Computed properties of Zr2TeS (Pmc21)

Zr2TeS was modelled from TiSe (Pnma) by replacing Se by Te, then replacing Ti by Zr, then replacing 50% of the Te by S in an ordered pattern.

Our DFT code relaxed the cell in r2SCAN, with our DFT code's soft PAW datasets, plane waves to 500 eV, Gaussian smearing of 0.1 eV. A copy was also relaxed with the hybrid HSE06 (our DFT code), PBEsol (our DFT code) and the machine-learned potential MACE-MPA-0.

Computing times, on virtual CPUs of a shared AMD EPYC server
Method | k-points | One run
r2SCAN (our DFT code) | 5×10×5 | 85 s on 1 CPU
r2SCAN (VASP) | 5×10×5 | not given
PBEsol (our DFT code) | 5×10×5 | 46 s on 1 CPU
r2SCAN+SOC (our DFT code) | 5×10×5 | 76 s on 2 CPUs
OFR2 (VASP) | 5×10×5 | not given
HSE06 (our DFT code) | 4×8×4 | 60 s on 4 CPUs
MACE-MPA-0 | n/a | under 1 s on 1 CPU
One run is the wall time to compute the 8-atom cell from scratch, at fixed geometry with those k-points, plus any analysis of its bands, orbitals and charges, which differs between methods.

The formation energy's elemental references include the S8 molecule. HSE06 tends to make a metal's bands too wide and its moments too large, so a GGA is often nearer to measurement. The density of states is a broadened average over interpolated bands, and can be 20% or more from the value at the Fermi level itself.

The crystal is orthorhombic (Pmc21). Its primitive cell in extended XYZ format, in Å:
8
Lattice="6.8664 0 0 0 3.614 0 0 0 7.2821" pbc="T T T"
Zr 6.639 0.904 1.088
Zr 0.007 2.711 5.788
Zr 3.44 2.711 5.135
Zr 3.205 0.904 2.553
S 1.625 0.904 4.562
S 5.058 0.904 6.361
Te 5.462 2.711 3.054
Te 2.029 2.711 0.587

Formation energy (eV/atom): r2SCAN gives −1.282, HSE06 gives −1.265, PBEsol gives −1.196, MACE-MPA-0 gives −1.092
Volume per atom (Å³): r2SCAN gives 22.59, HSE06 gives 22.16, PBEsol gives 21.60, MACE-MPA-0 gives 22.18
Bulk modulus (GPa): HSE06 gives 88, PBEsol gives 89, MACE-MPA-0 gives 87
Density of states within 0.4 eV of E_F (states/eV per atom): r2SCAN gives 0.41, HSE06 gives 0.29, PBEsol gives 0.50
Shear modulus (GPa): HSE06 gives 51, PBEsol gives 45, MACE-MPA-0 gives 44
Debye temperature from elasticity (K): HSE06 gives 332, PBEsol gives 311, MACE-MPA-0 gives 309

It has no band gap in r2SCAN, and the states at the Fermi level are mainly Zr d. It has none in HSE06 either.

At 0 K, r2SCAN finds no imaginary vibration at the zone centre.